Relaxed structures: Sr2FeNbO6

Films of Sr2FeNbO6 with (010) faces were cut to different thicknesses. Each has the bulk's composition, and bare surfaces. Indices refer to the conventional cell of the ordered crystal (P21/c). The in-plane lattice was held at the bulk's, and all atoms relaxed.

Sr2FeNbO6 (P21/c), spin-polarized, not the ground state, relaxed in r2SCAN+rVV10:
{"group": "P2_1/c", "cell": {"a": 5.616, "b": 5.591, "c": 9.692, "beta": 125.39}, "sites": [["Fe", "2a", 0, 0, 0], ["Nb", "2d", 0.5, 0, 0.5], ["O", "4e", 0.2115, 0.2334, 0.4743], ["O", "4e", 0.2412, 0.7364, 0.4742], ["O", "4e", 0.3016, 0.0035, 0.2519], ["Sr", "4e", 0.2471, 0.0099, 0.7496]]}

The (010) surface of Sr2FeNbO6 (P21/c), 5.6 Å film, spin-polarized, not the ground state, relaxed in HSE06:
20
Lattice="5.6149 0.0046 0 -0.0068 7.9079 0 0 0 18.3551" pbc="T T F"
O 4.317 3.957 6.808
O 4.228 0.004 6.88
Sr 2.908 1.945 7.344
Sr 2.906 5.968 7.343
O 1.698 3.956 8.164
O 1.701 0.001 8.331
Fe 5.379 0.005 8.263
Nb 5.408 3.958 8.273
O 5.369 2.02 8.456
O 5.365 5.896 8.456
O 2.561 1.94 9.899
O 2.558 5.972 9.899
O 4.505 3.957 10.024
Nb 2.604 0.002 10.082
Fe 2.568 3.956 10.092
O 4.509 0.004 10.191
Sr 0.102 2.011 11.012
Sr 0.098 5.897 11.011
O 1.513 0.001 11.547
O 1.417 3.955 11.475

The (010) surface of Sr2FeNbO6 (P21/c), 5.6 Å film, spin-polarized, not the ground state, relaxed in PBEsol:
20
Lattice="5.5936 0.0025 0 -0.0097 7.9039 0 0 0 18.3551" pbc="T T F"
O 4.292 3.954 6.815
O 4.248 0.002 6.885
Sr 2.918 1.944 7.355
Sr 2.914 5.962 7.355
O 1.686 3.953 8.109
O 1.693 0 8.276
Fe 5.365 0.003 8.292
Nb 5.385 3.955 8.293
O 5.313 2.009 8.508
O 5.308 5.899 8.508
O 2.516 1.946 9.847
O 2.511 5.96 9.847
Nb 2.593 0.001 10.063
Fe 2.564 3.954 10.063
O 4.485 3.953 10.079
O 4.488 0.002 10.246
Sr 0.122 2.009 11
Sr 0.116 5.895 11
O 1.5 0 11.54
O 1.446 3.953 11.47

The (010) surface of Sr2FeNbO6 (P21/c), 5.6 Å film, spin-polarized, not the ground state, relaxed in r2SCAN:
20
Lattice="5.6309 0.0043 0 -0.0073 7.9225 0 0 0 18.3551" pbc="T T F"
O 4.327 3.964 6.802
O 4.257 0.004 6.874
Sr 2.918 1.949 7.338
Sr 2.916 5.978 7.337
O 1.701 3.963 8.142
O 1.704 0.001 8.308
Fe 5.398 0.004 8.273
Nb 5.424 3.965 8.277
O 5.375 2.016 8.476
O 5.37 5.915 8.476
O 2.559 1.951 9.879
O 2.556 5.975 9.879
O 4.516 3.964 10.047
Nb 2.612 0.002 10.078
Fe 2.579 3.963 10.082
O 4.521 0.004 10.213
Sr 0.104 2.015 11.018
Sr 0.099 5.908 11.017
O 1.438 3.963 11.481
O 1.515 0.001 11.553

The (010) surface of Sr2FeNbO6 (P21/c), 5.6 Å film, spin-polarized, not the ground state, relaxed in r2SCAN+rVV10:
20
Lattice="5.6185 0.0042 0 -0.0075 7.8963 0 0 0 18.3551" pbc="T T F"
O 4.318 3.951 6.804
O 4.252 0.003 6.873
Sr 2.909 1.942 7.335
Sr 2.906 5.958 7.335
O 1.699 3.949 8.139
O 1.702 0.001 8.303
Fe 5.387 0.004 8.276
Nb 5.412 3.952 8.281
O 5.361 2.006 8.484
O 5.357 5.898 8.484
O 2.552 1.948 9.871
O 2.548 5.952 9.871
Nb 2.607 0.002 10.074
Fe 2.574 3.95 10.079
O 4.508 3.951 10.052
O 4.512 0.003 10.216
Sr 0.1 2.008 11.021
Sr 0.096 5.888 11.021
O 1.439 3.949 11.482
O 1.512 0.001 11.551

The (010) surface of Sr2FeNbO6 (P21/c), 8.3 Å film, spin-polarized, not the ground state, relaxed in HSE06:
30
Lattice="5.6149 0.0046 0 -0.0068 7.9079 0 0 0 21.1352" pbc="T T F"
O 3.947 0.026 6.76
O 3.98 3.954 6.798
O 0.285 5.866 7.493
Sr 2.75 1.942 7.701
Sr 2.767 5.993 7.695
O 0.158 2.06 7.774
Fe 5.401 7.871 7.761
Nb 5.461 4.018 7.863
O 1.681 3.991 8.892
O 1.611 7.889 8.973
O 4.405 7.709 9.428
O 4.518 4.155 9.454
Sr 5.577 1.912 10.431
O 2.967 1.958 10.391
Nb 2.807 0.002 10.568
Fe 2.804 3.956 10.568
Sr 0.031 6.001 10.704
O 2.641 5.955 10.744
O 1.203 0.203 11.707
O 1.09 3.758 11.681
O 3.997 0.023 12.162
O 3.927 3.921 12.243
Nb 0.147 3.894 13.272
Fe 0.207 0.042 13.374
Sr 2.841 1.919 13.44
O 5.45 5.852 13.362
Sr 2.858 5.971 13.434
O 5.323 2.046 13.642
O 1.628 3.959 14.337
O 1.661 7.887 14.376

The (010) surface of Sr2FeNbO6 (P21/c), 8.3 Å film, spin-polarized, not the ground state, relaxed in PBEsol (doubtful):
30
Lattice="5.5936 0.0025 0 -0.0097 7.9039 0 0 0 21.1352" pbc="T T F"
O 4.144 3.981 6.765
O 4.253 7.878 6.836
Sr 2.994 1.933 7.76
Sr 2.946 5.972 7.831
Fe 0.029 0.001 7.859
O 0.118 1.975 7.899
Nb 5.561 3.977 7.946
O 0.245 5.938 7.875
O 1.845 3.906 8.73
O 1.678 0.051 8.881
O 4.564 4.017 9.525
O 4.401 7.84 9.481
Sr 5.572 1.888 10.523
Nb 2.797 0.001 10.568
O 2.89 1.973 10.568
Fe 2.792 3.953 10.568
O 2.694 5.933 10.568
Sr 0.011 6.019 10.613
O 1.02 3.889 11.61
O 1.182 0.066 11.654
O 3.906 7.856 12.254
O 3.738 4.001 12.405
Nb 0.022 3.929 13.19
O 5.466 5.931 13.236
Fe 5.565 0.002 13.276
Sr 2.637 1.935 13.304
O 5.339 1.969 13.26
Sr 2.59 5.974 13.376
O 1.33 0.028 14.299
O 1.44 3.926 14.37

The (010) surface of Sr2FeNbO6 (P21/c), 8.3 Å film, spin-polarized, not the ground state, relaxed in r2SCAN:
30
Lattice="5.6309 0.0043 0 -0.0073 7.9225 0 0 0 21.1352" pbc="T T F"
O 3.954 0.025 6.753
O 3.971 3.966 6.792
O 0.285 5.887 7.49
Sr 2.758 1.945 7.7
Sr 2.78 6.006 7.715
O 0.148 2.06 7.772
Fe 5.419 7.882 7.753
Nb 5.472 4.028 7.854
O 1.685 3.995 8.895
O 1.606 7.908 8.97
O 4.416 7.713 9.416
O 4.526 4.17 9.458
Sr 5.592 1.917 10.425
O 2.983 1.967 10.389
Nb 2.815 0.002 10.568
Fe 2.812 3.963 10.568
Sr 0.031 6.01 10.711
O 2.64 5.96 10.747
O 1.208 0.214 11.719
O 1.098 3.757 11.678
O 4.018 0.019 12.165
O 3.938 3.931 12.24
Nb 0.152 3.898 13.282
Fe 0.204 0.045 13.382
Sr 2.843 1.921 13.42
O 5.476 5.867 13.363
Sr 2.865 5.982 13.435
O 5.339 2.04 13.646
O 1.652 3.961 14.343
O 1.67 7.902 14.382

The (010) surface of Sr2FeNbO6 (P21/c), 8.3 Å film, spin-polarized, not the ground state, relaxed in r2SCAN+rVV10:
30
Lattice="5.6185 0.0042 0 -0.0075 7.8963 0 0 0 21.1352" pbc="T T F"
O 3.938 0.022 6.757
O 3.954 3.954 6.798
O 0.289 5.871 7.489
Sr 2.753 1.937 7.708
Sr 2.777 5.985 7.738
O 0.143 2.048 7.773
Fe 5.408 7.857 7.751
Nb 5.458 4.017 7.853
O 1.673 3.977 8.904
O 1.593 7.886 8.978
O 4.402 7.68 9.412
O 4.511 4.163 9.457
Sr 5.583 1.911 10.42
O 2.983 1.963 10.389
Nb 2.809 0.002 10.568
Fe 2.805 3.95 10.568
O 2.628 5.937 10.746
Sr 0.028 5.989 10.716
O 1.209 0.22 11.723
O 1.1 3.738 11.678
O 4.018 0.014 12.158
O 3.938 3.924 12.232
Nb 0.153 3.884 13.282
Fe 0.203 0.044 13.384
Sr 2.834 1.915 13.397
O 5.468 5.852 13.362
Sr 2.858 5.963 13.427
O 5.322 2.03 13.646
O 1.657 3.946 14.337
O 1.673 7.879 14.378

The (010) surface of Sr2FeNbO6 (P21/c), 11.1 Å film, spin-polarized, not the ground state, relaxed in HSE06:
40
Lattice="5.6149 0.0046 0 -0.0068 7.9079 0 0 0 23.9153" pbc="T T F"
O 3.924 7.906 6.748
O 3.982 3.964 6.753
Sr 2.758 1.938 7.608
O 0.247 5.865 7.595
Sr 2.758 5.975 7.65
O 0.187 2.045 7.659
Nb 5.448 3.974 7.845
Fe 5.378 7.901 7.774
O 1.704 3.935 8.816
O 1.665 0.026 8.92
O 4.523 4.016 9.435
O 4.456 7.854 9.457
O 2.913 1.965 10.539
Fe 2.676 3.954 10.477
Nb 2.736 7.902 10.496
Sr 5.545 1.953 10.634
O 2.76 5.946 10.552
Sr 5.548 5.962 10.724
O 1.269 0.059 11.744
O 1.211 3.9 11.759
O 4.073 4.015 12.172
O 4.015 7.856 12.156
Sr 2.744 2.006 13.191
Sr 2.734 5.905 13.281
O 5.57 1.994 13.363
Nb 5.547 3.951 13.42
O 0.102 5.916 13.376
Fe 5.48 7.91 13.438
O 1.719 0.059 14.48
O 1.652 3.897 14.458
O 4.469 3.983 14.996
O 4.508 7.891 15.099
Nb 2.644 0.017 16.07
Fe 2.574 3.945 16.141
O 3.057 1.913 16.32
Sr 5.569 2.024 16.266
Sr 5.562 5.894 16.307
O 2.991 6.001 16.256
O 1.178 0.008 17.162
O 1.12 3.95 17.167

The (010) surface of Sr2FeNbO6 (P21/c), 11.1 Å film, spin-polarized, not the ground state, relaxed in PBEsol:
40
Lattice="5.5936 0.0025 0 -0.0097 7.9039 0 0 0 23.9153" pbc="T T F"
O 3.932 3.973 6.772
O 3.922 7.889 6.775
Sr 2.767 1.931 7.628
O 0.289 5.868 7.586
O 0.141 2.043 7.729
Sr 2.763 5.973 7.733
Fe 5.375 7.875 7.8
Nb 5.422 3.99 7.854
O 1.715 3.9 8.821
O 1.654 0.061 8.907
O 4.51 4.084 9.461
O 4.442 7.776 9.466
O 2.988 1.963 10.533
Fe 2.646 3.949 10.48
Nb 2.711 7.891 10.507
Sr 5.534 1.951 10.554
O 2.651 5.936 10.556
Sr 5.527 5.959 10.779
O 1.243 0.131 11.742
O 1.192 3.827 11.748
O 4.034 4.085 12.173
O 3.983 7.78 12.167
Sr 2.735 2.005 13.137
O 5.452 1.985 13.36
Nb 5.513 3.94 13.409
O 0.186 5.914 13.383
Sr 2.732 5.901 13.361
Fe 5.438 7.903 13.435
O 1.65 3.823 14.449
O 1.718 0.131 14.454
O 4.446 4.014 15.008
O 4.507 7.853 15.094
Nb 2.63 0.037 16.061
Fe 2.584 3.922 16.116
Sr 5.565 2.022 16.182
O 2.933 5.996 16.186
O 3.091 1.918 16.329
Sr 5.559 5.884 16.287
O 1.14 0.02 17.144
O 1.13 3.935 17.14

The (010) surface of Sr2FeNbO6 (P21/c), 11.1 Å film, spin-polarized, not the ground state, relaxed in r2SCAN:
40
Lattice="5.6309 0.0043 0 -0.0073 7.9225 0 0 0 23.9153" pbc="T T F"
O 3.976 3.978 6.742
O 3.94 7.914 6.742
Sr 2.775 1.938 7.614
O 0.263 5.883 7.585
O 0.161 2.043 7.678
Sr 2.777 5.987 7.689
Nb 5.458 3.989 7.832
Fe 5.402 7.909 7.766
O 1.707 3.925 8.822
O 1.656 0.044 8.918
O 4.529 4.056 9.432
O 4.465 7.835 9.443
O 2.964 1.972 10.532
Fe 2.682 3.96 10.479
Nb 2.742 7.915 10.502
Sr 5.575 1.957 10.587
O 2.724 5.951 10.55
Sr 5.577 5.974 10.731
O 1.27 0.092 11.753
O 1.218 3.875 11.758
O 4.082 4.055 12.162
O 4.029 7.838 12.157
Sr 2.765 2.01 13.185
Sr 2.756 5.916 13.328
O 5.543 1.992 13.365
Nb 5.561 3.956 13.413
O 0.145 5.931 13.383
Fe 5.494 7.923 13.437
O 1.717 0.093 14.483
O 1.653 3.872 14.472
O 4.468 4.007 14.997
O 4.519 7.888 15.093
Nb 2.646 0.026 16.084
Fe 2.59 3.945 16.149
Sr 5.596 2.028 16.226
O 2.973 6.007 16.237
O 3.083 1.924 16.33
Sr 5.587 5.902 16.301
O 1.164 0.015 17.173
O 1.128 3.95 17.173

The (010) surface of Sr2FeNbO6 (P21/c), 11.1 Å film, spin-polarized, not the ground state, relaxed in r2SCAN+rVV10:
40
Lattice="5.6185 0.0042 0 -0.0075 7.8963 0 0 0 23.9153" pbc="T T F"
O 3.961 3.964 6.757
O 3.926 7.887 6.754
Sr 2.772 1.93 7.644
O 0.261 5.868 7.604
O 0.166 2.031 7.688
Sr 2.776 5.969 7.719
Nb 5.447 3.974 7.839
Fe 5.392 7.884 7.772
O 1.698 3.913 8.84
O 1.639 0.042 8.938
O 4.516 4.037 9.439
O 4.447 7.814 9.446
O 2.954 1.967 10.541
Fe 2.684 3.948 10.491
Nb 2.737 7.891 10.516
Sr 5.571 1.949 10.586
O 2.728 5.93 10.557
Sr 5.571 5.955 10.718
O 1.261 0.085 11.764
O 1.213 3.867 11.759
O 4.066 4.035 12.151
O 4.018 7.817 12.157
Sr 2.766 2.005 13.197
Sr 2.758 5.895 13.329
O 5.541 1.984 13.358
Nb 5.55 3.944 13.399
O 0.141 5.913 13.374
Fe 5.49 7.899 13.424
O 1.711 0.086 14.476
O 1.642 3.863 14.47
O 4.445 3.992 14.978
O 4.504 7.863 15.075
Nb 2.642 0.024 16.076
Fe 2.587 3.934 16.143
Sr 5.589 2.023 16.196
O 2.971 5.981 16.227
O 3.074 1.922 16.311
Sr 5.578 5.88 16.272
O 1.155 0.013 17.159
O 1.12 3.937 17.161
